Relaxed structures: AlAs

In AlAs, one Al atom in 18 was replaced by Li, Mn or Fe. All runs used one cell of 36 atoms, in which the atoms and the lattice relaxed.

Li substituting for Al in AlAs (P63/mmc), 1 in 18, relaxed in r2SCAN (VASP):
{"group": "R-3m", "cell": {"a": 11.287, "c": 17.665}, "sites": [["Al", "3b", 0, 0, 0.5], ["Al", "6c", 0, 0, 0.1593], ["Al", "6c", 0, 0, 0.3311], ["Al", "18f", 0, 0.3315, 0], ["Al", "18g", 0, 0.3368, 0.5], ["As", "18h", 0.1096, 0.5548, 0.583], ["As", "18h", 0.1107, 0.5553, 0.2497], ["As", "18h", 0.1109, 0.2217, 0.2497], ["Li", "3a", 0, 0, 0]]}

Li substituting for Al in AlAs (P63/mmc), 1 in 18, relaxed in PBEsol (VASP):
{"group": "R-3m", "cell": {"a": 11.234, "c": 17.788}, "sites": [["Al", "3b", 0, 0, 0.5], ["Al", "6c", 0, 0, 0.1602], ["Al", "6c", 0, 0, 0.3318], ["Al", "18f", 0, 0.332, 0], ["Al", "18g", 0, 0.3364, 0.5], ["As", "18h", 0.1098, 0.5549, 0.5834], ["As", "18h", 0.1107, 0.5553, 0.2497], ["As", "18h", 0.1107, 0.2214, 0.2496], ["Li", "3a", 0, 0, 0]]}

Mn substituting for Al in AlAs (P63/mmc), 1 in 18, spin-polarized, relaxed in r2SCAN (VASP):
{"group": "R-3m", "cell": {"a": 11.268, "c": 17.728}, "sites": [["Al", "3b", 0, 0, 0.5], ["Al", "6c", 0, 0, 0.1659], ["Al", "6c", 0, 0, 0.3332], ["Al", "18f", 0, 0.3331, 0], ["Al", "18g", 0, 0.3317, 0.5], ["As", "18h", 0.1103, 0.5551, 0.5832], ["As", "18h", 0.111, 0.2219, 0.5837], ["As", "18h", 0.111, 0.222, 0.2497], ["Mn", "3a", 0, 0, 0]]}

Mn substituting for Al in AlAs (P63/mmc), 1 in 18, spin-polarized, relaxed in PBEsol (VASP):
{"group": "R-3m", "cell": {"a": 11.227, "c": 17.759}, "sites": [["Al", "3b", 0, 0, 0.5], ["Al", "6c", 0, 0, 0.1643], ["Al", "6c", 0, 0, 0.3333], ["Al", "18f", 0, 0.3345, 0], ["Al", "18g", 0, 0.3329, 0.5], ["As", "18h", 0.1103, 0.2207, 0.2487], ["As", "18h", 0.1105, 0.221, 0.9192], ["As", "18h", 0.1109, 0.2218, 0.5837], ["Mn", "3a", 0, 0, 0]]}

Fe substituting for Al in AlAs (P63/mmc), 1 in 18, spin-polarized, relaxed in r2SCAN (VASP):
{"group": "R-3m", "cell": {"a": 11.277, "c": 17.641}, "sites": [["Al", "3b", 0, 0, 0.5], ["Al", "6c", 0, 0, 0.161], ["Al", "6c", 0, 0, 0.3321], ["Al", "18f", 0, 0.3348, 0], ["Al", "18g", 0, 0.332, 0.5], ["As", "18h", 0.1098, 0.5549, 0.5853], ["As", "18h", 0.1104, 0.2209, 0.2486], ["As", "18h", 0.1107, 0.2214, 0.5836], ["Fe", "3a", 0, 0, 0]]}

Fe substituting for Al in AlAs (P63/mmc), 1 in 18, spin-polarized, relaxed in PBEsol (VASP):
{"group": "R-3m", "cell": {"a": 11.262, "c": 17.504}, "sites": [["Al", "3b", 0, 0, 0.5], ["Al", "6c", 0, 0, 0.1577], ["Al", "6c", 0, 0, 0.3328], ["Al", "18f", 0, 0.338, 0], ["Al", "18g", 0, 0.3365, 0.5], ["As", "18h", 0.1091, 0.2181, 0.2468], ["As", "18h", 0.1098, 0.2196, 0.9251], ["As", "18h", 0.1108, 0.2215, 0.5827], ["Fe", "3a", 0, 0, 0]]}
